Zr2Si4C3Ge3 (P3m1)

This crystal was derived from Sn2Si4C3Ge3 (P3m1; itself made from SiGe by substitution) by replacing Sn by Zr.

The geometry is from PBEsol (GPAW, 550 eV cutoff) under symmetry constraints. Values from the machine-learned potential PET-OMAD-S follow a separate relaxation.

Computing times, on virtual CPUs of a shared server
Method | k-points | One run
PBEsol (GPAW) | 11×11×2 | 4 min on 2 CPUs
PET-OMAD-S | n/a | under 1 s on 1 CPU
One run is the wall time to compute the 12-atom cell from scratch, at fixed geometry with those k-points, plus any analysis of its bands, orbitals and charges, which differs between methods.

The density of states is a broadened average over interpolated bands, and can be 20% or more from the value at the Fermi level itself. The formation energy's elemental references include diamond-cubic C.

The crystal is trigonal (P3m1). Its primitive cell in extended XYZ format, in Å:
12
Lattice="3.73 0 0 -1.865 -3.2303 0 0 0 -17.3587" pbc="T T T"
C 0 0 -14.146
C 0 -2.154 -11.935
C 0 0 -2.878
Si 0 0 -6.644
Si 0 -2.154 -10.058
Si 0 0 -0.948
Si 0 -2.154 -3.33
Ge 0 -2.154 -17.257
Ge 0 0 -9.041
Ge 0 -2.154 -5.757
Zr 0 0 -12.031
Zr 0 -2.154 -14.469

At 0 K, PET-OMAD-S finds no imaginary vibration in a supercell of 48 atoms. In PBEsol it is unstable against its elements.

Formation energy (eV/atom): PBEsol gives 0.078, PET-OMAD-S gives 0.072
Volume per atom (Å³): PBEsol gives 17.43, PET-OMAD-S gives 17.41
Bulk modulus (GPa): PET-OMAD-S gives 106
Density of states within 0.4 eV of E_F (states/eV per atom): PBEsol gives 0.14

It has no band gap in PBEsol.